Relaxed structures: Ba2BiNbO6

In Ba2BiNbO6, every Ba atom was replaced by Ca, Sr or Pb. Each began in the structure of Ba2BiNbO6, and the atoms and the lattice relaxed within its symmetry.

Ca2BiNbO6 (Amm2), relaxed in PBEsol:
{"group": "Amm2", "cell": {"a": 7.359, "b": 5.946, "c": 9.537}, "sites": [["Bi", "2b", 0.5, 0, 0.5264], ["Ca", "4c", 0.2547, 0, 0.1942], ["Nb", "2a", 0, 0, 0.5462], ["O", "4c", 0.2026, 0, 0.4311], ["O", "4d", 0, 0.2419, 0.1526], ["O", "4e", 0.5, 0.235, 0.1657]]}

Sr2BiNbO6 (Amm2), relaxed in PBEsol:
{"group": "Amm2", "cell": {"a": 7.672, "b": 6.102, "c": 9.77}, "sites": [["Bi", "2b", 0.5, 0, 0.5197], ["Nb", "2a", 0, 0, 0.5497], ["O", "4c", 0.2003, 0, 0.4422], ["O", "4d", 0, 0.2496, 0.6547], ["O", "4e", 0.5, 0.2446, 0.1548], ["Sr", "4c", 0.2536, 0, 0.1935]]}

Pb2BiNbO6 (Amm2), held on the lattice of Ba2BiNbO6, relaxed in r2SCAN:
{"group": "Amm2", "cell": {"a": 8.287, "b": 6.346, "c": 6.433}, "sites": [["Bi", "2b", 0.5, 0, 0.521], ["Nb", "2a", 0, 0, 0.5399], ["O", "4c", 0.2205, 0, 0.4361], ["O", "4d", 0, 0.2305, 0.7098], ["O", "4e", 0.5, 0.2049, 0.2138], ["Pb", "4c", 0.2715, 0, 0.0898]]}

Pb2BiNbO6 (Amm2), held on the lattice of Ba2BiNbO6, relaxed in PBEsol:
{"group": "Amm2", "cell": {"a": 8.242, "b": 6.3, "c": 6.417}, "sites": [["Bi", "2b", 0.5, 0, 0.5191], ["Nb", "2a", 0, 0, 0.5407], ["O", "4c", 0.2204, 0, 0.4373], ["O", "4d", 0, 0.2327, 0.7115], ["O", "4e", 0.5, 0.2054, 0.2127], ["Pb", "4c", 0.2696, 0, 0.0885]]}

Pb2BiNbO6 (Amm2), held on the lattice of Ba2BiNbO6, relaxed in r2SCAN+rVV10:
{"group": "Amm2", "cell": {"a": 8.261, "b": 6.309, "c": 6.38}, "sites": [["Bi", "2b", 0.5, 0, 0.5218], ["Nb", "2a", 0, 0, 0.5398], ["O", "4c", 0.2209, 0, 0.4363], ["O", "4d", 0, 0.2325, 0.7117], ["O", "4e", 0.5, 0.2042, 0.2146], ["Pb", "4c", 0.2709, 0, 0.0865]]}
